Orthorhombic Sr2RhO2S2 from first principles

The starting structure is that of Sr2RhO4 (I4/mmm), with 1/2 of the O replaced by S in one ordered arrangement.

How was it computed?
We optimised the atoms and lattice with plane-wave PBE in Quantum ESPRESSO, keeping the symmetry.

Computing times, on virtual CPUs of a shared server
Method | k-points | One run
PBE (Quantum ESPRESSO) | 10×10×10 | 3.5 min on 16 CPUs
One run is the wall time to compute the 7-atom cell from scratch, at fixed geometry with those k-points, plus any analysis of its bands, orbitals and charges, which differs between methods.

A machine-learned potential finds that this structure, once disturbed, distorts and gains at least 9 meV per atom. The density of states is a broadened average over interpolated bands, and can be 20% or more from the value at the Fermi level itself. The formation energy's elemental references include the S8 molecule. The spins were started parallel, and another order may lie lower.

Where are the atoms?
The crystal is orthorhombic (Imm2). Its primitive cell in extended XYZ format, in Å:
7
Lattice="0 4.0185 0 0 0 4.5461 7.162 2.0092 -2.2731" pbc="T T T"
O 2.322 4.018 0
O 0.536 2.009 0
S 4.862 2.009 2.273
S 6.867 2.009 0
Sr 4.697 4.018 0
Sr 1.898 2.009 2.273
Rh 0.304 4.018 0

What does the calculation predict?
Method | Formation energy (eV/atom) | Spin moment per atom (μB) | Volume per atom (Å³) | Density of states at E_F (states/eV per atom)
PBE | −1.461 | 0.12 | 18.69 | 0.45

It has no band gap in PBE, and the states at the Fermi level are mainly Rh d and O p. The machine-learned potential SevenNet-0 has no result, as it relaxes the parent to another structure.